Relaxed structures: MgMnO2

In MgMnO2, one Mn atom in 8 was replaced by Cr or Fe. All runs used one cell of 32 atoms, in which the atoms and the lattice relaxed.

Cr substituting for Mn in MgMnO2 (C2/m), 1 in 8, spin-polarized, relaxed in r2SCAN (VASP) (doubtful: the run may have ended in a false, metastable or unconverged electronic or spin state):
{"group": "C2/m", "cell": {"a": 10.423, "b": 12.109, "c": 6.13, "beta": 124.95}, "sites": [["Cr", "2a", 0, 0, 0], ["Mg", "2c", 0, 0, 0.5], ["Mg", "2d", 0, 0.5, 0.5], ["Mg", "4h", 0, 0.25, 0.5], ["Mg", "8j", 0.2499, 0.375, 0.4988], ["Mn", "2b", 0, 0.5, 0], ["Mn", "4g", 0, 0.2432, 0], ["Mn", "8j", 0.2497, 0.3751, 0.001], ["O", "4i", 0.2429, 0, 0.2538], ["O", "4i", 0.2456, 0, 0.7346], ["O", "8j", 0.0055, 0.1213, 0.2652], ["O", "8j", 0.0058, 0.3758, 0.2697], ["O", "8j", 0.2437, 0.2497, 0.7325]]}

Cr substituting for Mn in MgMnO2 (C2/m), 1 in 8, spin-polarized, relaxed in PBEsol (Quantum ESPRESSO) (doubtful):
{"group": "C2/m", "cell": {"a": 10.337, "b": 12.233, "c": 6.146, "beta": 125.06}, "sites": [["Cr", "2a", 0, 0, 0], ["Mg", "2c", 0, 0, 0.5], ["Mg", "2d", 0, 0.5, 0.5], ["Mg", "4h", 0, 0.2508, 0.5], ["Mg", "8j", 0.2491, 0.1254, 0.5005], ["Mn", "2b", 0, 0.5, 0], ["Mn", "4g", 0, 0.2503, 0], ["Mn", "8j", 0.2475, 0.125, 0.9978], ["O", "4i", 0.242, 0, 0.2546], ["O", "4i", 0.2458, 0, 0.7355], ["O", "8j", 0.0044, 0.1254, 0.2655], ["O", "8j", 0.0046, 0.3764, 0.2677], ["O", "8j", 0.2466, 0.2501, 0.7356]]}

Fe substituting for Mn in MgMnO2 (C2/m), 1 in 8, spin-polarized, relaxed in r2SCAN (VASP):
{"group": "C2/m", "cell": {"a": 10.436, "b": 12.175, "c": 6.139, "beta": 125.04}, "sites": [["Fe", "2a", 0, 0, 0], ["Mg", "2c", 0, 0, 0.5], ["Mg", "2d", 0, 0.5, 0.5], ["Mg", "4h", 0, 0.2505, 0.5], ["Mg", "8j", 0.2494, 0.1252, 0.5002], ["Mn", "2b", 0, 0.5, 0], ["Mn", "4g", 0, 0.2455, 0], ["Mn", "8j", 0.25, 0.1251, 0.9982], ["O", "4i", 0.245, 0, 0.7337], ["O", "4i", 0.2459, 0, 0.2562], ["O", "8j", 0.0051, 0.1251, 0.268], ["O", "8j", 0.0057, 0.376, 0.2684], ["O", "8j", 0.245, 0.2503, 0.7341]]}

Fe substituting for Mn in MgMnO2 (C2/m), 1 in 8, spin-polarized, relaxed in PBEsol (Quantum ESPRESSO):
{"group": "C2/m", "cell": {"a": 10.38, "b": 12.163, "c": 6.138, "beta": 125.02}, "sites": [["Fe", "2a", 0, 0, 0], ["Mg", "2c", 0, 0, 0.5], ["Mg", "2d", 0, 0.5, 0.5], ["Mg", "4h", 0, 0.2507, 0.5], ["Mg", "8j", 0.2499, 0.1252, 0.501], ["Mn", "2b", 0, 0.5, 0], ["Mn", "4g", 0, 0.2417, 0], ["Mn", "8j", 0.2487, 0.3746, 0.0016], ["O", "4i", 0.244, 0, 0.2519], ["O", "4i", 0.2459, 0, 0.7352], ["O", "8j", 0.0041, 0.1247, 0.267], ["O", "8j", 0.005, 0.3762, 0.2674], ["O", "8j", 0.2459, 0.2502, 0.7359]]}
